Trigonal CdMn2ZrO6 from first principles

This crystal was built from ZnMn2SnO6 (R3) by replacing Zn by Cd, then replacing Sn by Zr.

We optimised the atoms and lattice with plane-wave HSE06 in our DFT code, keeping the symmetry. We then ran PBEsol+U (VASP; U = 3 eV on Ti d, U = 3.9 eV on Mn d) on the result. For comparison we relaxed it with r2SCAN (our DFT code).

Computing times, on virtual CPUs of a shared AMD EPYC server
Method | k-points | One run
HSE06 (our DFT code) | 3×3×3 | 1.8 min on 1 CPU
r2SCAN (our DFT code) | 6×6×6 | 2.2 min on 1 CPU
PBEsol+U (VASP) | 6×6×6 | not given
LAK (VASP) | 6×6×6 | not given
OFR2 (VASP) | 6×6×6 | not given
N12-SX (VASP) | 3×3×3 | not given
G0W0@r2SCAN (VASP) | 4×4×4 | not given
evGW@r2SCAN (VASP) | 2×2×2 | not given
PBEsol+DMFT (w2dynamics) | 8×8×8 | not given
One run is the wall time to compute the 10-atom cell from scratch, at fixed geometry with those k-points, plus any analysis of its bands, orbitals and charges, which differs between methods. Semilocal runs correct the energies, forces and stresses of HSE06 (our DFT code) and N12-SX (VASP) for a coarse k-mesh, and a single run's time leaves them out. DMFT's k-points and times are for primitive cells, which can have fewer atoms, and one run covers its bands and all the iterations of its loop.

The formation energy's elemental references include antiferromagnetic fcc Mn. The HSE06 k-mesh is coarse, which can put its gap about 0.05 eV off. Bulk CdMn2ZrO6 was computed with parallel spins. At its relaxed geometry under PBEsol, the lower of two antiparallel starts ends within 15 meV per magnetic atom, so the true order is left open.

Band gap (eV): HSE06 gives 2.09, r2SCAN gives 0.46, PBEsol+U gives 1.12
Formation energy (eV/atom): HSE06 gives −2.163, r2SCAN gives −2.371
Spin moment per atom (μB): HSE06 gives 0.80, r2SCAN gives 0.80, PBEsol+U gives 0.80
Volume per atom (Å³): HSE06 gives 11.54, r2SCAN gives 11.40
Harmonic-mean electron mass (m_e): r2SCAN gives 1.667, PBEsol+U gives 3.221

evGW@r2SCAN tends to overestimate gaps. The self-consistent evGW@r2SCAN in the program VASP gives a band gap of 2.77 eV. Dynamical mean-field theory (PBEsol+DMFT in w2dynamics; U = 6.8 eV and J = 0.76 eV on Mn d; a static U of 8 eV on O p) describes the paramagnet at 600 K. Such results depend on U and J, and a gap is typically 0.6 eV off. The paramagnet is an insulator, whose states are 66% Mn d just below the gap and 80% just above. It has a gap of about 2.7 eV and unscreened d moments of up to 4.8 μB. These are doubtful, since the loop parted the Mn sites' d counts by 0.6 electrons, which may be an artefact of its fixed density.

At 0 K, HSE06 finds no imaginary vibration at the zone centre.

The crystal is trigonal (R3). Its primitive cell in extended XYZ format, in Å:
10
Lattice="2.634 1.5207 4.8 -2.634 1.5207 4.8 0 -3.0414 4.8" pbc="T T T"
O 1.05 -1.22 5.562
O -1.581 -0.3 5.562
O 0.531 1.519 5.562
O -0.809 1.726 7.743
O 1.899 -0.162 7.743
O -1.09 -1.563 7.743
Mn 0 0 11.354
Mn 0 0 3.945
Cd 0 0 0.05
Zr 0 0 6.989